Ru3Co5 (P3m1)

Ru3Co5 was modelled from Fe3Co5 (P3m1; itself made from Co by substitution) by replacing Fe by Ru.

Method
VASP relaxed the cell in PBEsol, with PBE PAW potentials (Co, Ru_pv), a 500 eV cutoff, Gaussian smearing of 0.1 eV. A copy was also relaxed with the machine-learned potential MACE-MPA-0.

Computing times, on virtual CPUs of a shared server
Method | k-points | One run
PBEsol (VASP) | 18×18×3 | 2.3 min on 16 CPUs
MACE-MPA-0 | n/a | under 1 s on 1 CPU
One run is the wall time to compute the 8-atom cell from scratch, at fixed geometry with those k-points, plus any analysis of its bands, orbitals and charges, which differs between methods.

The density of states is a broadened average over interpolated bands, and can be 20% or more from the value at the Fermi level itself. The spins were started parallel, and another order may lie lower.

Structure
{"space_group": "P3m1 (No. 156)", "abc_angstrom": [2.592, 2.592, 15.973], "angles": [90, 90, 120], "sites": [["Ru", "1b", 0.3333, 0.6667, 0.184], ["Ru", "1a", 0, 0, 0.3174], ["Ru", "1a", 0, 0, 0.8107], ["Co", "1a", 0, 0, 0.0563], ["Co", "1b", 0.3333, 0.6667, 0.4456], ["Co", "1a", 0, 0, 0.5646], ["Co", "1b", 0.3333, 0.6667, 0.6839], ["Co", "1b", 0.3333, 0.6667, 0.9373]]}

Stability
At 0 K, MACE-MPA-0 finds no imaginary vibration at the zone centre. In PBEsol it is unstable against its elements.

Properties
Property | PBEsol | MACE-MPA-0
Formation energy (eV/atom) | 0.123 | 0.123
Spin moment per atom (μB) | 0.81 | n/a
Volume per atom (Å³) | 11.61 | 12.23
Bulk modulus (GPa) | n/a | 216
Density of states at E_F (states/eV per atom) | 1.01 | n/a

It has no band gap in PBEsol, and the states at the Fermi level are mainly Co d and Ru d.